Relaxed structures: La2CuO4

In La2CuO4, one La atom in 10 was replaced by K, Cd or Ta. All runs used one cell of 35 atoms, in which the atoms and the lattice relaxed.

K substituting for La in La2CuO4 (I4/mmm), 1 in 10, relaxed in r2SCAN:
{"group": "I4", "cell": {"a": 8.882, "c": 12.853}, "sites": [["Cu", "2a", 0, 0, 0.598], ["Cu", "8c", 0.0991, 0.2974, 0.1008], ["K", "2a", 0, 0, 0.958], ["La", "2a", 0, 0, 0.2492], ["La", "8c", 0.0988, 0.3005, 0.7489], ["La", "8c", 0.1048, 0.3003, 0.4505], ["O", "4b", 0, 0.5, 0.099], ["O", "4b", 0, 0.5, 0.3536], ["O", "8c", 0.0949, 0.7993, 0.3519], ["O", "8c", 0.0983, 0.7991, 0.597], ["O", "8c", 0.1039, 0.7935, 0.1084], ["O", "8c", 0.1074, 0.7901, 0.8399]]}

K substituting for La in La2CuO4 (I4/mmm), 1 in 10, relaxed in PBEsol:
{"group": "I4", "cell": {"a": 8.819, "c": 12.713}, "sites": [["Cu", "2a", 0, 0, 0.5982], ["Cu", "8c", 0.099, 0.2972, 0.1008], ["K", "2a", 0, 0, 0.9576], ["La", "2a", 0, 0, 0.2486], ["La", "8c", 0.0987, 0.3007, 0.7482], ["La", "8c", 0.1043, 0.3001, 0.4511], ["O", "4b", 0, 0.5, 0.0989], ["O", "4b", 0, 0.5, 0.3533], ["O", "8c", 0.0952, 0.7994, 0.3516], ["O", "8c", 0.0981, 0.7989, 0.597], ["O", "8c", 0.1044, 0.7925, 0.1087], ["O", "8c", 0.1073, 0.79, 0.8402]]}

Cd substituting for La in La2CuO4 (I4/mmm), 1 in 10, relaxed in r2SCAN:
{"group": "I4", "cell": {"a": 8.877, "c": 12.658}, "sites": [["Cd", "2a", 0, 0, 0.9362], ["Cu", "2a", 0, 0, 0.5993], ["Cu", "8c", 0.0985, 0.2965, 0.0982], ["La", "2a", 0, 0, 0.2459], ["La", "8c", 0.0999, 0.2998, 0.7501], ["La", "8c", 0.1027, 0.3004, 0.4517], ["O", "4b", 0, 0.5, 0.0992], ["O", "4b", 0, 0.5, 0.3504], ["O", "8c", 0.0992, 0.7998, 0.3503], ["O", "8c", 0.1006, 0.7994, 0.6001], ["O", "8c", 0.1007, 0.7996, 0.8511], ["O", "8c", 0.1017, 0.7976, 0.1034]]}

Cd substituting for La in La2CuO4 (I4/mmm), 1 in 10, relaxed in PBEsol:
{"group": "I4", "cell": {"a": 8.816, "c": 12.536}, "sites": [["Cd", "2a", 0, 0, 0.9345], ["Cu", "2a", 0, 0, 0.5992], ["Cu", "8c", 0.0984, 0.2963, 0.0979], ["La", "2a", 0, 0, 0.2456], ["La", "8c", 0.1001, 0.3004, 0.7493], ["La", "8c", 0.1018, 0.3001, 0.4524], ["O", "4b", 0, 0.5, 0.0992], ["O", "4b", 0, 0.5, 0.3503], ["O", "8c", 0.0995, 0.8001, 0.3504], ["O", "8c", 0.0999, 0.799, 0.6001], ["O", "8c", 0.1009, 0.7992, 0.8511], ["O", "8c", 0.1024, 0.7961, 0.1043]]}

Ta substituting for La in La2CuO4 (I4/mmm), 1 in 10, relaxed in r2SCAN:
35
Lattice="2.0823 -5.8645 6.1061 -1.9023 6.0923 6.2699 -6.0895 -2.1141 -6.313" pbc="T T T"
O -4.126 -2.145 -3.156
O -6.064 -0.029 -3.118
O -1.908 0.281 -0.513
Cu -3.922 0.093 -0.181
Cu -3.983 -3.946 -0.087
O -3.887 -5.97 -0.034
O -3.901 -1.88 -0.029
O -5.942 0.096 0.05
La -2.056 -6.041 1.593
La -5.932 -1.949 1.701
La -1.901 2.104 1.742
La -1.988 -1.971 1.75
La -6.105 1.973 1.875
O -4.031 1.954 2.932
O -1.839 -4.032 2.972
O -3.97 -1.925 3.025
O -1.889 0.01 2.963
O -0.075 -2.248 3.393
O -6.27 -0.063 3.351
Ta -0.175 -4.167 4.018
La -3.985 -3.933 4.307
La -3.936 0.063 4.34
La -0.008 0.061 4.446
La -3.985 3.996 4.391
O -1.54 -3.784 5.596
Cu -5.885 -1.839 6.005
O -3.845 -1.995 6.137
Cu -1.831 -1.872 6.068
O -1.951 0.144 6.13
O -3.927 2.121 6.111
Cu -1.923 2.133 6.235
O -1.974 4.146 6.326
O 0.163 -1.682 6.359
O -1.974 0.276 9.243
O 0.088 -1.82 9.311

Ta substituting for La in La2CuO4 (I4/mmm), 1 in 10, relaxed in PBEsol:
35
Lattice="2.0613 -5.8256 6.0535 -1.8954 6.042 6.2106 -6.0348 -2.0917 -6.2482" pbc="T T T"
O -4.089 -2.121 -3.123
O -6.013 -0.027 -3.09
O -1.895 0.273 -0.49
Cu -3.894 0.091 -0.179
Cu -3.956 -3.918 -0.081
O -3.861 -5.922 -0.035
O -3.875 -1.872 -0.024
O -5.896 0.09 0.049
La -2.039 -5.993 1.585
La -1.973 -1.957 1.736
La -5.887 -1.933 1.693
La -1.892 2.085 1.727
La -6.059 1.959 1.86
O -1.885 0.013 2.944
O -3.999 1.949 2.918
O -1.833 -4.001 2.953
O -3.938 -1.914 3.003
O -6.208 -0.056 3.313
O -0.073 -2.219 3.353
Ta -0.169 -4.134 3.99
La -3.956 -3.906 4.274
La -3.905 0.061 4.305
La -0.011 0.061 4.405
La -3.958 3.96 4.352
O -1.535 -3.76 5.568
Cu -1.828 -1.861 6.021
Cu -5.843 -1.832 5.963
O -3.823 -1.985 6.089
O -1.948 0.137 6.078
O -3.901 2.098 6.065
Cu -1.911 2.11 6.181
O 0.145 -1.672 6.296
O -1.961 4.106 6.264
O 0.084 -1.814 9.224
O -1.961 0.259 9.162
